Relaxed structures: TiMoS4

In TiMoS4, one Mo atom in 4 was replaced by Fe, Re or Bi. All runs used one cell of 24 atoms, in which the atoms and the lattice relaxed.

Fe substituting for Mo in TiMoS4 (P-6m2), 1 in 4, spin-polarized, relaxed in rev-vdW-DF2 (VASP):
{"group": "P-6m2", "cell": {"a": 6.479, "c": 11.976}, "sites": [["Fe", "1b", 0, 0, 0.5], ["Mo", "3k", 0.5017, 0.0033, 0.5], ["S", "2g", 0, 0, 0.1273], ["S", "2i", "2/3", "1/3", 0.37], ["S", "6n", 0.0004, 0.5002, 0.1276], ["S", "6n", 0.1598, 0.3196, 0.3769], ["Ti", "1e", "2/3", "1/3", 0], ["Ti", "3j", 0.1666, 0.3332, 0]]}

Re substituting for Mo in TiMoS4 (P-6m2), 1 in 4, relaxed in rev-vdW-DF2 (VASP):
{"group": "P-6m2", "cell": {"a": 6.464, "c": 11.999}, "sites": [["Mo", "3k", 0.5007, 0.0013, 0.5], ["Re", "1b", 0, 0, 0.5], ["S", "2g", 0, 0, 0.1274], ["S", "2i", "2/3", "1/3", 0.3702], ["S", "6n", 0.0001, 0.5001, 0.1274], ["S", "6n", 0.1653, 0.3306, 0.3715], ["Ti", "1e", "2/3", "1/3", 0], ["Ti", "3j", 0.1667, 0.3334, 0]]}

Bi substituting for Mo in TiMoS4 (P-6m2), 1 in 4, relaxed in rev-vdW-DF2 (VASP):
{"group": "P-6m2", "cell": {"a": 6.71, "c": 11.943}, "sites": [["Bi", "1b", 0, 0, 0.5], ["Mo", "3k", 0.0104, 0.5052, 0.5], ["S", "2g", 0, 0, 0.1257], ["S", "2i", "2/3", "1/3", 0.3763], ["S", "6n", 0.1835, 0.367, 0.3663], ["S", "6n", 0.5001, 0.0003, 0.1253], ["Ti", "1e", "2/3", "1/3", 0], ["Ti", "3j", 0.1668, 0.3337, 0]]}
